Relaxed structures: Mg5In

One point defect at a time was put into Mg5In: Mg vacancy (site 3 of 3); In-on-Mg antisite (site 3 of 3); Mg-on-In antisite. The perfect cell has 36 atoms. Its lattice was held, and the atoms relaxed.

Mg5In (Cmmm), relaxed in r2SCAN:
{"group": "Cmmm", "cell": {"a": 4.477, "b": 13.418, "c": 4.474}, "sites": [["In", "2c", 0, 0.5, 0.5], ["Mg", "2a", 0, 0, 0], ["Mg", "4i", 0, 0.3338, 0], ["Mg", "4j", 0, 0.1635, 0.5]]}

Mg5In (Cmmm), relaxed in PBEsol:
{"group": "Cmmm", "cell": {"a": 4.472, "b": 13.404, "c": 4.459}, "sites": [["In", "2c", 0, 0.5, 0.5], ["Mg", "2a", 0, 0, 0], ["Mg", "4i", 0, 0.3338, 0], ["Mg", "4j", 0, 0.1638, 0.5]]}

A neutral Mg vacancy (site 3 of 3) in Mg5In (Cmmm), 36-atom cell, relaxed in r2SCAN:
{"group": "Amm2", "cell": {"a": 8.949, "b": 13.432, "c": 13.418}, "sites": [["In", "2a", 0, 0, 0.5014], ["In", "2b", 0.5, 0, 0.5017], ["In", "4d", 0, 0.1667, 0.9993], ["In", "4e", 0.5, 0.1677, 0.0011], ["Mg", "2a", 0, 0, 0.1598], ["Mg", "2a", 0, 0, 0.8386], ["Mg", "2b", 0.5, 0, 0.1638], ["Mg", "4c", 0.2476, 0, 0.3341], ["Mg", "4c", 0.2489, 0, 0.6675], ["Mg", "4c", 0.2611, 0, 0.996], ["Mg", "4d", 0, 0.1668, 0.6646], ["Mg", "4d", 0, 0.1675, 0.3362], ["Mg", "4e", 0.5, 0.1662, 0.3367], ["Mg", "4e", 0.5, 0.1679, 0.6632], ["Mg", "8f", 0.249, 0.1664, 0.5006], ["Mg", "8f", 0.2498, 0.1666, 0.1657], ["Mg", "8f", 0.2549, 0.1654, 0.834]]}

A neutral Mg vacancy (site 3 of 3) in Mg5In (Cmmm), 36-atom cell, relaxed in PBEsol:
{"group": "Amm2", "cell": {"a": 8.918, "b": 13.416, "c": 13.404}, "sites": [["In", "2a", 0, 0, 0.5012], ["In", "2b", 0.5, 0, 0.5011], ["In", "4d", 0, 0.1668, 0.9992], ["In", "4e", 0.5, 0.168, 0.0015], ["Mg", "2a", 0, 0, 0.1595], ["Mg", "2a", 0, 0, 0.8389], ["Mg", "2b", 0.5, 0, 0.1644], ["Mg", "4c", 0.2474, 0, 0.3338], ["Mg", "4c", 0.2499, 0, 0.6678], ["Mg", "4c", 0.2623, 0, 0.9958], ["Mg", "4d", 0, 0.1664, 0.6649], ["Mg", "4d", 0, 0.1681, 0.3359], ["Mg", "4e", 0.5, 0.1661, 0.3365], ["Mg", "4e", 0.5, 0.167, 0.6638], ["Mg", "8f", 0.249, 0.1662, 0.5005], ["Mg", "8f", 0.2498, 0.1668, 0.1657], ["Mg", "8f", 0.2559, 0.1649, 0.8341]]}

A neutral In-on-Mg antisite (site 3 of 3) in Mg5In (Cmmm), 36-atom cell, relaxed in r2SCAN:
{"group": "Amm2", "cell": {"a": 8.949, "b": 13.432, "c": 13.418}, "sites": [["In", "2a", 0, 0, 0.4993], ["In", "2b", 0.5, 0, 0.5006], ["In", "2b", 0.5, 0, 0.8275], ["In", "4d", 0, 0.1663, 0.9992], ["In", "4e", 0.5, 0.1685, 0.0028], ["Mg", "2a", 0, 0, 0.1633], ["Mg", "2a", 0, 0, 0.8365], ["Mg", "2b", 0.5, 0, 0.1651], ["Mg", "4c", 0.2483, 0, 0.6658], ["Mg", "4c", 0.2488, 0, 0.3344], ["Mg", "4c", 0.2558, 0, 0.9988], ["Mg", "4d", 0, 0.1664, 0.6646], ["Mg", "4d", 0, 0.1665, 0.3362], ["Mg", "4e", 0.5, 0.1658, 0.3365], ["Mg", "4e", 0.5, 0.1662, 0.6647], ["Mg", "8f", 0.25, 0.1666, 0.5003], ["Mg", "8f", 0.2502, 0.1666, 0.1666], ["Mg", "8f", 0.2524, 0.1664, 0.8336]]}

A neutral In-on-Mg antisite (site 3 of 3) in Mg5In (Cmmm), 36-atom cell, relaxed in PBEsol:
36
Lattice="0 0.0002 -8.9185 6.7079 -6.7022 0.0002 -6.7079 -6.7022 0.0002" pbc="T T T"
Mg 0 -13.384 -8.87
Mg -4.474 -4.472 -8.899
Mg 4.474 -4.472 -8.899
In 0 -11.102 -6.689
Mg -2.231 -8.914 -6.689
Mg 2.231 -8.914 -6.689
In -4.448 -6.733 -6.689
In 0 -6.713 -6.688
In 4.448 -6.733 -6.689
Mg -2.225 -4.507 -6.689
Mg 2.225 -4.507 -6.689
Mg 0 -2.211 -6.689
Mg 0 -13.384 -4.507
Mg -2.236 -6.709 -4.457
Mg 2.236 -6.709 -4.457
Mg -4.473 -4.472 -4.478
Mg 4.473 -4.472 -4.478
Mg -2.231 -2.231 -4.46
Mg 2.231 -2.231 -4.46
Mg 0 -8.927 -4.444
Mg 0 -4.484 -4.448
Mg 0 -11.208 -2.229
Mg -2.233 -8.911 -2.23
Mg 2.233 -8.911 -2.23
In -4.475 -6.693 -2.23
In 0 -6.691 -2.229
In 4.475 -6.693 -2.23
Mg -2.232 -4.502 -2.229
Mg 2.232 -4.502 -2.229
Mg 0 -2.193 -2.23
Mg 0 -8.927 -0.015
Mg -2.236 -6.708 -0.001
Mg 2.236 -6.708 -0.001
Mg 0 -4.484 -0.011
Mg -2.232 -2.231 0.001
Mg 2.232 -2.231 0.001

A neutral Mg-on-In antisite in Mg5In (Cmmm), 36-atom cell, relaxed in r2SCAN:
{"group": "Cmmm", "cell": {"a": 13.418, "b": 13.432, "c": 8.949}, "sites": [["In", "2c", 0, 0.5, 0.5], ["In", "4i", 0, 0.1655, 0], ["In", "4j", 0, 0.1662, 0.5], ["Mg", "2b", 0, 0.5, 0], ["Mg", "4g", 0.165, 0, 0], ["Mg", "4h", 0.1642, 0, 0.5], ["Mg", "4k", 0, 0, 0.251], ["Mg", "8n", 0, 0.3325, 0.2511], ["Mg", "8o", 0.166, 0.5, 0.251], ["Mg", "8p", 0.1641, 0.3321, 0], ["Mg", "8q", 0.1639, 0.3332, 0.5], ["Mg", "16r", 0.1663, 0.1663, 0.2516]]}

A neutral Mg-on-In antisite in Mg5In (Cmmm), 36-atom cell, relaxed in PBEsol:
{"group": "Cmmm", "cell": {"a": 13.404, "b": 13.416, "c": 8.918}, "sites": [["In", "2c", 0, 0.5, 0.5], ["In", "4i", 0, 0.1655, 0], ["In", "4j", 0, 0.1662, 0.5], ["Mg", "2b", 0, 0.5, 0], ["Mg", "4g", 0.1647, 0, 0], ["Mg", "4h", 0.1644, 0, 0.5], ["Mg", "4k", 0, 0, 0.2511], ["Mg", "8n", 0, 0.3327, 0.2511], ["Mg", "8o", 0.1664, 0.5, 0.2509], ["Mg", "8p", 0.1645, 0.3322, 0], ["Mg", "8q", 0.1643, 0.3334, 0.5], ["Mg", "16r", 0.1663, 0.1663, 0.2516]]}
